Relaxed structures: Na2CdPb

In Na2CdPb, one Cd atom in 8 was replaced by Ga, Sn or Bi. All runs used one cell of 32 atoms, in which the atoms and the lattice relaxed.

Ga substituting for Cd in Na2CdPb (F-43m), 1 in 8, relaxed in r2SCAN (VASP):
{"group": "F-43m", "cell": {"a": 14.711}, "sites": [["Cd", "4c", 0.25, 0.25, 0.25], ["Cd", "24f", 0, 0, 0.248], ["Ga", "4d", 0.25, 0.25, 0.75], ["Na", "4a", 0, 0, 0], ["Na", "4b", 0, 0, 0.5], ["Na", "16e", 0.1251, 0.1251, 0.3749], ["Na", "16e", 0.1265, 0.1265, 0.8735], ["Na", "24g", 0.0008, 0.25, 0.25], ["Pb", "16e", 0.1253, 0.1253, 0.1253], ["Pb", "16e", 0.1254, 0.1254, 0.6254]]}

Ga substituting for Cd in Na2CdPb (F-43m), 1 in 8, relaxed in PBEsol (Quantum ESPRESSO):
{"group": "F-43m", "cell": {"a": 14.702}, "sites": [["Cd", "4c", 0.25, 0.25, 0.25], ["Cd", "24f", 0, 0, 0.2486], ["Ga", "4d", 0.25, 0.25, 0.75], ["Na", "4a", 0, 0, 0], ["Na", "4b", 0, 0, 0.5], ["Na", "16e", 0.1249, 0.1249, 0.3751], ["Na", "16e", 0.1262, 0.1262, 0.8738], ["Na", "24g", 0.0004, 0.25, 0.25], ["Pb", "16e", 0.1253, 0.1253, 0.1253], ["Pb", "16e", 0.1253, 0.1253, 0.6253]]}

Sn substituting for Cd in Na2CdPb (F-43m), 1 in 8, relaxed in r2SCAN (VASP):
{"group": "F-43m", "cell": {"a": 14.81}, "sites": [["Cd", "4c", 0.25, 0.25, 0.25], ["Cd", "24f", 0, 0, 0.2489], ["Na", "4a", 0, 0, 0], ["Na", "4b", 0, 0, 0.5], ["Na", "16e", 0.1234, 0.1234, 0.8766], ["Na", "16e", 0.1257, 0.1257, 0.3743], ["Na", "24g", 0.0018, 0.25, 0.75], ["Pb", "16e", 0.1211, 0.1211, 0.6211], ["Pb", "16e", 0.1254, 0.1254, 0.1254], ["Sn", "4d", 0.25, 0.25, 0.75]]}

Sn substituting for Cd in Na2CdPb (F-43m), 1 in 8, relaxed in PBEsol (Quantum ESPRESSO):
{"group": "F-43m", "cell": {"a": 14.791}, "sites": [["Cd", "4c", 0.25, 0.25, 0.25], ["Cd", "24f", 0, 0, 0.2496], ["Na", "4a", 0, 0, 0], ["Na", "4b", 0, 0, 0.5], ["Na", "16e", 0.1234, 0.1234, 0.8766], ["Na", "16e", 0.1255, 0.1255, 0.3745], ["Na", "24g", 0.0019, 0.25, 0.75], ["Pb", "16e", 0.1211, 0.1211, 0.6211], ["Pb", "16e", 0.1252, 0.1252, 0.1252], ["Sn", "4d", 0.25, 0.25, 0.75]]}

Bi substituting for Cd in Na2CdPb (F-43m), 1 in 8, relaxed in r2SCAN (VASP):
{"group": "F-43m", "cell": {"a": 14.869}, "sites": [["Bi", "4d", 0.25, 0.25, 0.75], ["Cd", "4c", 0.25, 0.25, 0.25], ["Cd", "24f", 0, 0, 0.249], ["Na", "4a", 0, 0, 0], ["Na", "4b", 0, 0, 0.5], ["Na", "16e", 0.1223, 0.1223, 0.8777], ["Na", "16e", 0.1262, 0.1262, 0.3738], ["Na", "24g", 0.0027, 0.25, 0.75], ["Pb", "16e", 0.118, 0.118, 0.618], ["Pb", "16e", 0.1253, 0.1253, 0.1253]]}

Bi substituting for Cd in Na2CdPb (F-43m), 1 in 8, relaxed in PBEsol (Quantum ESPRESSO):
{"group": "F-43m", "cell": {"a": 14.839}, "sites": [["Bi", "4d", 0.25, 0.25, 0.75], ["Cd", "4c", 0.25, 0.25, 0.25], ["Cd", "24f", 0, 0, 0.2495], ["Na", "4a", 0, 0, 0], ["Na", "4b", 0, 0, 0.5], ["Na", "16e", 0.122, 0.122, 0.878], ["Na", "16e", 0.1261, 0.1261, 0.3739], ["Na", "24g", 0.0023, 0.25, 0.75], ["Pb", "16e", 0.1183, 0.1183, 0.6183], ["Pb", "16e", 0.1249, 0.1249, 0.1249]]}
